Relaxed structures: Sn2S3Se

In a sheet of Sn2S3Se, every Sn atom was replaced by Ge or Hf. Each began in the structure of Sn2S3Se, and the atoms and the in-plane lattice relaxed within its symmetry.

A sheet of Ge2S3Se, relaxed in PBEsol (VASP):
6
Lattice="5.961 0 0 0 3.4506 0 0 0 15.9237" pbc="T T F"
Se 4.946 1.725 6.497
S 1.947 0 6.66
Ge 5.946 0 8.038
Ge 2.939 1.725 8.036
S 3.949 0 9.416
S 0.966 1.725 9.428

A sheet of Ge2S3Se, held on the lattice of Sn2S3Se, relaxed in r2SCAN (VASP):
6
Lattice="6.4231 0 0 0 3.7134 0 0 0 16.1019" pbc="T T F"
Se 5.326 1.857 6.675
S 2.099 0 6.835
Ge 6.422 0 8.115
Ge 3.158 1.857 8.145
S 4.251 0 9.433
S 1.043 1.857 9.442
